Relaxed structures: YGa4Al

One point defect at a time was put into YGa4Al: Al-on-Ga antisite (next to 1 Al, 8 Ga and 3 Y); Ga vacancy (next to 4 Al, 6 Ga and 2 Y); Al interstitial. The perfect cell has 48 atoms. Its lattice was held, and the atoms relaxed.

YGa4Al (Pmma), relaxed in PBEsol:
{"group": "Pmma", "cell": {"a": 6.017, "b": 4.143, "c": 8.737}, "sites": [["Al", "2e", 0.25, 0, 0.4833], ["Ga", "2b", 0, 0.5, 0], ["Ga", "2e", 0.25, 0, 0.1746], ["Ga", "4j", 0.0086, 0.5, 0.3437], ["Y", "2e", 0.25, 0, 0.8345]]}

A neutral Al-on-Ga antisite (next to 1 Al, 8 Ga and 3 Y) in YGa4Al (Pmma), 48-atom cell, relaxed in PBEsol:
{"group": "Fmm2", "cell": {"a": 12.035, "b": 16.574, "c": 17.474}, "sites": [["Al", "4a", 0, 0, 0.1192], ["Al", "4a", 0, 0, 0.6156], ["Al", "4a", 0, 0, 0.9634], ["Al", "8b", 0.25, 0.25, 0.1329], ["Al", "8c", 0, 0.2488, 0.1164], ["Al", "8d", 0.2484, 0, 0.6332], ["Ga", "4a", 0, 0, 0.4621], ["Ga", "8b", 0.25, 0.25, 0.2875], ["Ga", "8c", 0, 0.2496, 0.9622], ["Ga", "8d", 0.2499, 0, 0.7874], ["Ga", "16e", 0.1202, 0.1234, 0.0462], ["Ga", "16e", 0.1208, 0.1257, 0.547], ["Ga", "16e", 0.1228, 0.1238, 0.877], ["Ga", "16e", 0.1253, 0.1255, 0.3744], ["Ga", "16e", 0.1292, 0.1248, 0.2027], ["Ga", "16e", 0.1296, 0.1255, 0.7033], ["Y", "4a", 0, 0, 0.2928], ["Y", "4a", 0, 0, 0.7906], ["Y", "8b", 0.25, 0.25, 0.4574], ["Y", "8c", 0, 0.2496, 0.7923], ["Y", "8d", 0.2476, 0, 0.4575]]}

A neutral Ga vacancy (next to 4 Al, 6 Ga and 2 Y) in YGa4Al (Pmma), 48-atom cell, relaxed in PBEsol:
47
Lattice="-6.0173 8.2868 0 -6.0173 -8.2868 0 6.0173 0 8.7368" pbc="T T T"
Ga -2.931 2.072 0.143
Ga -5.572 -2.04 0.21
Ga -9.006 2.072 0.185
Ga -5.572 6.183 0.21
Ga -4.345 -4.166 1.498
Y -7.329 -4.089 1.492
Y -1.311 -0.054 1.492
Ga -10.362 0.023 1.498
Y -7.338 0.007 1.512
Ga -4.326 0.051 1.485
Y -7.338 4.137 1.512
Ga -4.326 4.093 1.485
Ga -3.365 -2.068 2.685
Ga -3.365 6.212 2.685
Ga -5.687 2.072 2.845
Ga 0.242 2.072 2.828
Ga -3.091 -6.215 3.001
Ga -2.95 2.072 3.031
Ga -0.905 -2.176 3.634
Ga -6.923 -1.968 3.634
Al -5.002 -3.919 4.124
Al 1.015 -0.224 4.124
Al -4.985 -0.21 4.152
Al -4.985 4.353 4.152
Al -1.89 0.126 4.548
Al -1.89 4.017 4.548
Al -2.034 -4.567 4.701
Al -8.051 0.424 4.701
Ga -3.171 -2.117 5.407
Ga -3.171 6.26 5.407
Ga 0.229 2.072 5.542
Ga -5.772 2.072 5.558
Ga -2.712 2.072 5.986
Ga -6.106 -2.076 6.105
Ga -0.089 -2.067 6.105
Ga -1.287 -4.263 7.203
Y 1.72 -4.137 7.233
Y -4.297 -0.007 7.233
Ga -1.268 0.05 7.231
Y 1.753 0.037 7.193
Ga 4.73 0.119 7.203
Ga -1.268 4.093 7.231
Y 1.753 4.107 7.193
Ga -2.518 -2.072 8.409
Ga 3.5 -2.071 8.409
Ga 0.046 2.072 8.544
Ga 0.07 -6.215 8.636

A neutral Al interstitial in YGa4Al (Pmma), 48-atom cell, relaxed in PBEsol:
{"group": "Fmm2", "cell": {"a": 12.035, "b": 16.574, "c": 17.474}, "sites": [["Al", "4a", 0, 0, 0.4419], ["Al", "8c", 0, 0.1235, 0.7578], ["Al", "8c", 0, 0.125, 0.2591], ["Al", "16e", 0.2469, 0.124, 0.2443], ["Ga", "8c", 0, 0.1284, 0.9132], ["Ga", "8c", 0, 0.1538, 0.4091], ["Ga", "8d", 0.1157, 0, 0.9968], ["Ga", "8d", 0.1179, 0, 0.8334], ["Ga", "8d", 0.1236, 0, 0.6814], ["Ga", "8d", 0.128, 0, 0.3171], ["Ga", "8d", 0.1338, 0, 0.165], ["Ga", "8d", 0.1672, 0, 0.5353], ["Ga", "16e", 0.1221, 0.2472, 0.6748], ["Ga", "16e", 0.1292, 0.2469, 0.0017], ["Ga", "16e", 0.1298, 0.2445, 0.8284], ["Ga", "16e", 0.2477, 0.1345, 0.0927], ["Y", "8c", 0, 0.1234, 0.5782], ["Y", "8c", 0, 0.126, 0.0842], ["Y", "16e", 0.2427, 0.1204, 0.4208]]}
